Relaxed structures: Cu3Al

A uniaxial stress strained Cu3Al along [001]. Positive strain is tensile. The atoms and the rest of the lattice relaxed, so that the only stress is the imposed one.

Cu3Al (P4/mmm), relaxed in PBE (GPAW):
{"group": "P4/mmm", "cell": {"a": 3.677, "c": 3.738}, "sites": [["Al", "1c", 0.5, 0.5, 0], ["Cu", "1a", 0, 0, 0], ["Cu", "2e", 0, 0.5, 0.5]]}

Cu3Al (P4/mmm), -1.5% uniaxial strain along [001], relaxed in PBE (GPAW):
{"group": "P4/mmm", "cell": {"a": 3.702, "c": 3.689}, "sites": [["Al", "1c", 0.5, 0.5, 0], ["Cu", "1a", 0, 0, 0], ["Cu", "2e", 0, 0.5, 0.5]]}

Cu3Al (P4/mmm), -3% uniaxial strain along [001], relaxed in PBE (GPAW):
{"group": "P4/mmm", "cell": {"a": 3.728, "c": 3.633}, "sites": [["Al", "1c", 0.5, 0.5, 0], ["Cu", "1a", 0, 0, 0], ["Cu", "2e", 0, 0.5, 0.5]]}

Cu3Al (P4/mmm), -4.5% uniaxial strain along [001], relaxed in PBE (GPAW):
{"group": "P4/mmm", "cell": {"a": 3.756, "c": 3.577}, "sites": [["Al", "1c", 0.5, 0.5, 0], ["Cu", "1a", 0, 0, 0], ["Cu", "2e", 0, 0.5, 0.5]]}

Cu3Al (P4/mmm), -4.5% uniaxial strain along [001], other dimensions held, relaxed in PBE (GPAW) (doubtful):
{"group": "P4/mmm", "cell": {"a": 3.673, "c": 3.577}, "sites": [["Al", "1c", 0.5, 0.5, 0], ["Cu", "1a", 0, 0, 0], ["Cu", "2e", 0, 0.5, 0.5]]}
